Hexagonal ErCo6Ge6 from first principles

The starting structure is Materials Project mp-1103894.

Method
VASP relaxed the atoms and the lattice in PBE, with PBE PAW potentials (Co, Ge_d, Er_3), a 520 eV cutoff, Gaussian smearing of 0.1 eV and 6×6×4 k-points along the computed cell's own vectors. The spins are collinear and spin–orbit coupling is left out, so no moment has an orbital part. An atom's moment is the part within a sphere round it, so the atoms' moments needn't add up to the cell's.

Computing times, on virtual CPUs of a shared Intel Xeon server
Method | k-points | Work | Runs | Total CPU time
PBE (VASP) | 6×6×4 | 1 cell of 13 atoms, relaxed | 5 | 6 h
A total includes any relaxation, mostly from another method's geometry, and further runs for band edges, spin states, other properties or references, whose cells and meshes can differ.

The 4f electrons of Er are frozen in the core, as in Er³⁺, so no computed moment includes theirs. By Hund's rules the free ion has 9 μB, from spin and orbit together, and a crystal's field can lower that. The PBE formation energy is against the pure elements, each relaxed by the same method, and has no fitted corrections. In a test on known compounds, such values lay typically 0.05 eV per atom from measured enthalpies, and over 0.18 in one case of ten. It doesn't show whether the crystal is stable against other compounds.

Results
Property | Method and value
Net spin moment of the 13-atom cell, without the 4f electrons of Er | PBE gives 0.00 μB
Formation energy | PBE gives −0.345 eV/atom
Volume | PBE gives 13.52 Å³ per atom

In PBE the state given has no atom with a moment of 0.1 μB or more, and no gap or one of under 0.1 eV. Its spins started with sizes of 2.5 μB on Co. The crystal was first relaxed from a start with parallel spins, and two other patterns of signs were then tried at that geometry. Both ended with much the same moments as the first. An order that wasn't tried may lie lower. The relaxation kept the symmetry of the atoms and their starting spins. Any distortions of under 0.02 Å were then averaged out.

Structure
The crystal is hexagonal (P6/mmm). Its 13-atom cell in extended XYZ format, in Å:
13
Lattice="5.0905 0 0 -2.5452 4.4085 0 0 0 7.8341" pbc="T T T"
Co 1.273 2.204 5.869
Co 2.545 0 5.869
Co -1.273 2.204 5.869
Co 1.273 2.204 1.966
Co 2.545 0 1.966
Co -1.273 2.204 1.966
Ge 2.545 1.469 0
Ge 0 2.939 0
Ge 2.545 1.469 3.917
Ge 0 2.939 3.917
Ge 0 0 5.138
Ge 0 0 2.696
Er 0 0 0

Spin moments in μB, without the 4f electrons of Er, in the same order of atoms:
PBE: 0.00 0.00 0.00 0.00 0.00 0.00 0.00 0.00 0.00 0.00 0.00 0.00 0.00